Crystal record: MnCoAs (P4/nmm)

The starting structure is that of LiFeAs (P4/nmm), with Li replaced by Mn and Fe replaced by Co.

LDA: plane-wave DFT (VASP), gave the structure
PET-OMat-S: machine-learned potential, relaxed for itself
r2SCAN: meta-GGA DFT (VASP), at the LDA geometry
PBE: plane-wave DFT (GPAW), at the LDA geometry

Computing times, on virtual CPUs of a shared server
Method | k-points | One run
LDA (VASP) | 11×11×6 | 3.3 min on 2 CPUs
r2SCAN (VASP) | 11×11×6 | 4.9 min on 4 CPUs
PET-OMat-S | n/a | under 1 s on 1 CPU
One run is the wall time to compute the 6-atom cell from scratch, at fixed geometry with those k-points, plus any analysis of its bands, orbitals and charges, which differs between methods.

The density of states is a broadened average over interpolated bands, and can be 20% or more from the value at the Fermi level itself. The orbitals' densities at the program's own Fermi level add up to more than the LDA density of states. Two such values in three are over 10% too low, and some by half. The formation energy's elemental references include antiferromagnetic fcc Mn. Bulk MnCoAs was computed with parallel spins. At its relaxed geometry under LDA, the lower of two antiparallel starts ends about 115 meV per magnetic atom higher, and no other order was tried.

Formation energy (eV/atom): LDA gives −0.221, PET-OMat-S gives −0.236
Spin moment per atom (μB): LDA gives 0.96, r2SCAN gives 1.07, PBE gives 0.98
Volume per atom (Å³): LDA gives 12.04, PET-OMat-S gives 13.32
Bulk modulus (GPa): PET-OMat-S gives 100
Density of states at E_F (states/eV per atom): LDA gives 0.49, r2SCAN gives 0.25, PBE gives 0.38

It has no band gap in LDA, and the states at the Fermi level are mainly Mn d and Co d.

At 0 K, PET-OMat-S finds no imaginary vibration in a supercell of 48 atoms.

The crystal is tetragonal (P4/nmm). Its primitive cell in extended XYZ format, in Å:
6
Lattice="3.5156 0 0 0 3.5156 0 0 0 5.8449" pbc="T T T"
Mn 1.758 0 4.919
Mn 0 1.758 0.926
Co 0 0 2.922
Co 1.758 1.758 2.922
As 1.758 0 1.427
As 0 1.758 4.418